Relaxed structures: Ba3Sr3P3ICl2

Biaxial strain was applied to Ba3Sr3P3ICl2 in the (001) plane. Positive strain is tensile. Indices refer to the conventional cell of the ordered crystal (Cm). On the hexagonal axes of the simpler crystal in which I and Cl aren't told apart, (001) is of the type {0001}. The atoms and the rest of the lattice relaxed, so that the only stress is the imposed one.

Ba3Sr3P3ICl2 (Cm), relaxed in HSE06:
{"group": "Cm", "cell": {"a": 7.924, "b": 13.724, "c": 8.096, "beta": 108.99}, "sites": [["Ba", "2a", 0.3301, 0, 0.0114], ["Ba", "4b", 0.3405, 0.3295, 0.0089], ["Cl", "4b", 0.0684, 0.1679, 0.7045], ["I", "2a", 0.0678, 0.5, 0.7039], ["P", "2a", 0.0769, 0, 0.231], ["P", "4b", 0.077, 0.3349, 0.2308], ["Sr", "2a", 0.3173, 0.5, 0.427], ["Sr", "4b", 0.305, 0.1714, 0.4297]]}

Ba3Sr3P3ICl2 (Cm), relaxed in HSE12:
{"group": "Cm", "cell": {"a": 7.922, "b": 13.722, "c": 8.081, "beta": 109.02}, "sites": [["Ba", "2a", 0.3368, 0, 0.9889], ["Ba", "4b", 0.3263, 0.3295, 0.9914], ["Cl", "4b", 0.0981, 0.3321, 0.2951], ["I", "2a", 0.0989, 0, 0.2961], ["P", "2a", 0.0898, 0.5, 0.7689], ["P", "4b", 0.0897, 0.1651, 0.7691], ["Sr", "2a", 0.3495, 0.5, 0.5731], ["Sr", "4b", 0.3617, 0.1714, 0.5703]]}

Ba3Sr3P3ICl2 (Cm), -1.2% biaxial strain in the (001) plane, relaxed in HSE06:
{"group": "Cm", "cell": {"a": 7.829, "b": 13.56, "c": 8.158, "beta": 108.62}, "sites": [["Ba", "2a", 0.3367, 0, 0.9887], ["Ba", "4b", 0.3261, 0.3296, 0.9906], ["Cl", "4b", 0.0989, 0.3323, 0.2969], ["I", "2a", 0.0989, 0, 0.2962], ["P", "2a", 0.0896, 0.5, 0.769], ["P", "4b", 0.0897, 0.1649, 0.7692], ["Sr", "2a", 0.3488, 0.5, 0.5719], ["Sr", "4b", 0.3615, 0.1714, 0.5699]]}

Ba3Sr3P3ICl2 (Cm), -1.2% biaxial strain in the (001) plane, relaxed in PBEsol:
{"group": "Cm", "cell": {"a": 7.723, "b": 13.372, "c": 8.016, "beta": 108.74}, "sites": [["Ba", "2a", 0.3277, 0, 0.0073], ["Ba", "4b", 0.3397, 0.3291, 0.0064], ["Cl", "4b", 0.0673, 0.1677, 0.7016], ["I", "2a", 0.0677, 0.5, 0.7034], ["P", "2a", 0.0771, 0, 0.2311], ["P", "4b", 0.077, 0.3358, 0.2309], ["Sr", "2a", 0.321, 0.5, 0.4332], ["Sr", "4b", 0.3061, 0.172, 0.4342]]}

Ba3Sr3P3ICl2 (Cm), -1.2% biaxial strain in the (001) plane, relaxed in r2SCAN:
{"group": "Cm", "cell": {"a": 7.837, "b": 13.572, "c": 8.135, "beta": 108.71}, "sites": [["Ba", "2a", 0.338, 0, 0.9908], ["Ba", "4b", 0.3265, 0.3292, 0.9924], ["Cl", "4b", 0.0992, 0.3324, 0.2977], ["I", "2a", 0.0989, 0, 0.2965], ["P", "2a", 0.0895, 0.5, 0.7683], ["P", "4b", 0.0894, 0.1647, 0.7685], ["Sr", "2a", 0.3475, 0.5, 0.5698], ["Sr", "4b", 0.3611, 0.1716, 0.5681]]}

Ba3Sr3P3ICl2 (Cm), -2.4% biaxial strain in the (001) plane, relaxed in HSE06:
{"group": "Cm", "cell": {"a": 7.734, "b": 13.395, "c": 8.221, "beta": 108.26}, "sites": [["Ba", "2a", 0.3367, 0, 0.9889], ["Ba", "4b", 0.3261, 0.3296, 0.9901], ["Cl", "4b", 0.0994, 0.3324, 0.2983], ["I", "2a", 0.0988, 0, 0.2962], ["P", "2a", 0.0895, 0.5, 0.769], ["P", "4b", 0.0897, 0.1647, 0.7691], ["Sr", "2a", 0.3482, 0.5, 0.5708], ["Sr", "4b", 0.3613, 0.1714, 0.5695]]}

Ba3Sr3P3ICl2 (Cm), -2.4% biaxial strain in the (001) plane, relaxed in PBEsol:
{"group": "Cm", "cell": {"a": 7.629, "b": 13.209, "c": 8.087, "beta": 108.35}, "sites": [["Ba", "2a", 0.3391, 0, 0.9927], ["Ba", "4b", 0.3268, 0.3291, 0.993], ["Cl", "4b", 0.0999, 0.3324, 0.2997], ["I", "2a", 0.0989, 0, 0.2966], ["P", "2a", 0.0894, 0.5, 0.7688], ["P", "4b", 0.0897, 0.1639, 0.769], ["Sr", "2a", 0.3452, 0.5, 0.566], ["Sr", "4b", 0.3604, 0.172, 0.5656]]}

Ba3Sr3P3ICl2 (Cm), -2.4% biaxial strain in the (001) plane, relaxed in r2SCAN:
{"group": "Cm", "cell": {"a": 7.742, "b": 13.407, "c": 8.201, "beta": 108.34}, "sites": [["Ba", "2a", 0.3285, 0, 0.0091], ["Ba", "4b", 0.3403, 0.3292, 0.0082], ["Cl", "4b", 0.067, 0.1675, 0.701], ["I", "2a", 0.0677, 0.5, 0.7034], ["P", "2a", 0.0773, 0, 0.2317], ["P", "4b", 0.0772, 0.3355, 0.2316], ["Sr", "2a", 0.3197, 0.5, 0.4311], ["Sr", "4b", 0.3057, 0.1717, 0.4321]]}

Ba3Sr3P3ICl2 (Cm), -3.6% biaxial strain in the (001) plane, relaxed in HSE06:
{"group": "Cm", "cell": {"a": 7.639, "b": 13.231, "c": 8.283, "beta": 107.91}, "sites": [["Ba", "2a", 0.3298, 0, 0.0109], ["Ba", "4b", 0.3406, 0.3296, 0.0103], ["Cl", "4b", 0.0668, 0.1675, 0.7003], ["I", "2a", 0.0679, 0.5, 0.7038], ["P", "2a", 0.0773, 0, 0.2311], ["P", "4b", 0.0769, 0.3355, 0.231], ["Sr", "2a", 0.3191, 0.5, 0.4303], ["Sr", "4b", 0.3056, 0.1714, 0.4309]]}

Ba3Sr3P3ICl2 (Cm), -3.6% biaxial strain in the (001) plane, relaxed in PBEsol:
{"group": "Cm", "cell": {"a": 7.535, "b": 13.047, "c": 8.157, "beta": 107.97}, "sites": [["Ba", "2a", 0.3393, 0, 0.9928], ["Ba", "4b", 0.3267, 0.3291, 0.9924], ["Cl", "4b", 0.1003, 0.3324, 0.3011], ["I", "2a", 0.0989, 0, 0.2965], ["P", "2a", 0.0894, 0.5, 0.7688], ["P", "4b", 0.0897, 0.1637, 0.769], ["Sr", "2a", 0.3447, 0.5, 0.5651], ["Sr", "4b", 0.3603, 0.172, 0.5654]]}

Ba3Sr3P3ICl2 (Cm), -3.6% biaxial strain in the (001) plane, relaxed in r2SCAN:
{"group": "Cm", "cell": {"a": 7.647, "b": 13.242, "c": 8.267, "beta": 107.98}, "sites": [["Ba", "2a", 0.3384, 0, 0.991], ["Ba", "4b", 0.3264, 0.3292, 0.9913], ["Cl", "4b", 0.1, 0.3325, 0.3003], ["I", "2a", 0.0989, 0, 0.2965], ["P", "2a", 0.0893, 0.5, 0.7682], ["P", "4b", 0.0895, 0.1643, 0.7684], ["Sr", "2a", 0.3465, 0.5, 0.5679], ["Sr", "4b", 0.3608, 0.1717, 0.5675]]}

Ba3Sr3P3ICl2 (Cm), -3.6% biaxial strain in the (001) plane, relaxed in HSE12:
{"group": "Cm", "cell": {"a": 7.637, "b": 13.228, "c": 8.268, "beta": 107.94}, "sites": [["Ba", "2a", 0.3371, 0, 0.9895], ["Ba", "4b", 0.3262, 0.3296, 0.9901], ["Cl", "4b", 0.0997, 0.3325, 0.2991], ["I", "2a", 0.0988, 0, 0.2962], ["P", "2a", 0.0894, 0.5, 0.7688], ["P", "4b", 0.0897, 0.1645, 0.769], ["Sr", "2a", 0.3477, 0.5, 0.5699], ["Sr", "4b", 0.3611, 0.1714, 0.5692]]}

Ba3Sr3P3ICl2 (Cm), -3.6% biaxial strain in the (001) plane, other dimensions held, relaxed in HSE06:
{"group": "Cm", "cell": {"a": 7.639, "b": 13.231, "c": 8.065, "beta": 108.35}, "sites": [["Ba", "2a", 0.3277, 0, 0.0072], ["Ba", "4b", 0.3401, 0.3291, 0.0068], ["Cl", "4b", 0.0671, 0.1675, 0.7014], ["I", "2a", 0.0677, 0.5, 0.7033], ["P", "2a", 0.0774, 0, 0.2315], ["P", "4b", 0.077, 0.3359, 0.2313], ["Sr", "2a", 0.3206, 0.5, 0.433], ["Sr", "4b", 0.3059, 0.1719, 0.4337]]}

Ba3Sr3P3ICl2 (Cm), -3.6% biaxial strain in the (001) plane, other dimensions held, relaxed in PBEsol:
{"group": "Cm", "cell": {"a": 7.535, "b": 13.047, "c": 7.915, "beta": 108.48}, "sites": [["Ba", "2a", 0.3419, 0, 0.9972], ["Ba", "4b", 0.3272, 0.3286, 0.9965], ["Cl", "4b", 0.0999, 0.3323, 0.2998], ["I", "2a", 0.0991, 0, 0.2971], ["P", "2a", 0.0892, 0.5, 0.7683], ["P", "4b", 0.0896, 0.1632, 0.7686], ["Sr", "2a", 0.3428, 0.5, 0.5618], ["Sr", "4b", 0.3599, 0.1725, 0.5623]]}

Ba3Sr3P3ICl2 (Cm), -3.6% biaxial strain in the (001) plane, other dimensions held, relaxed in r2SCAN:
{"group": "Cm", "cell": {"a": 7.647, "b": 13.242, "c": 8.038, "beta": 108.45}, "sites": [["Ba", "2a", 0.3405, 0, 0.9948], ["Ba", "4b", 0.3268, 0.3287, 0.995], ["Cl", "4b", 0.0998, 0.3325, 0.2994], ["I", "2a", 0.0991, 0, 0.2971], ["P", "2a", 0.0891, 0.5, 0.7678], ["P", "4b", 0.0894, 0.1639, 0.7681], ["Sr", "2a", 0.3448, 0.5, 0.565], ["Sr", "4b", 0.3604, 0.1721, 0.5647]]}
